Orthorhombic Sr2Au3 from first principles

This crystal was derived from Ba2Au3 (Cmcm) by replacing Ba by Sr.

How was it computed?
We optimised the atoms and lattice with plane-wave r2SCAN in VASP, keeping the symmetry. For comparison we relaxed it with PBEsol (VASP) and the machine-learned potential PET-OMAD-S.

Computing times, on virtual CPUs of a shared Intel Xeon server
Method | k-points | One run
r2SCAN (VASP) | 8×7×8 | 2.5 min on 12 CPUs
PBEsol (VASP) | 8×7×8 | 2 min on 8 CPUs
PET-OMAD-S | n/a | under 1 s on 1 CPU
One run is the wall time to compute the 10-atom cell from scratch, at fixed geometry with those k-points, plus any analysis of its bands, orbitals and charges, which differs between methods.

The density of states is a broadened average over interpolated bands, and can be 20% or more from the value at the Fermi level itself.

Where are the atoms?
The crystal is orthorhombic (Cmcm). Its primitive cell in JSON:
{"lattice_angstrom": [[4.0929, 0.0, 0.0], [0.0, 0.0, 4.6257], [2.0464, -14.4643, 0.0]], "species": ["Sr", "Sr", "Sr", "Sr", "Au", "Au", "Au", "Au", "Au", "Au"], "fractional": [[0.0703, 0.75, 0.8594], [0.9297, 0.25, 0.1406], [0.7961, 0.75, 0.4079], [0.2039, 0.25, 0.5921], [0.3804, 0.75, 0.2392], [0.6196, 0.25, 0.7608], [0.4748, 0.75, 0.0503], [0.5252, 0.25, 0.9497], [0.6794, 0.75, 0.6412], [0.3206, 0.25, 0.3588]]}

What does the calculation predict?
Method | Formation energy (eV/atom) | Volume per atom (Å³) | Bulk modulus (GPa) | Density of states within 0.4 eV of E_F (states/eV per atom)
r2SCAN | −0.809 | 27.38 | n/a | 0.40
PBEsol | −0.688 | 26.41 | n/a | 0.42
PET-OMAD-S | −0.683 | 26.35 | 48 | n/a

It has no band gap in r2SCAN, and the states at the Fermi level are mainly Au p and Au d.

What is known of its stability?
At 0 K, PET-OMAD-S finds no imaginary vibration in a supercell of 80 atoms.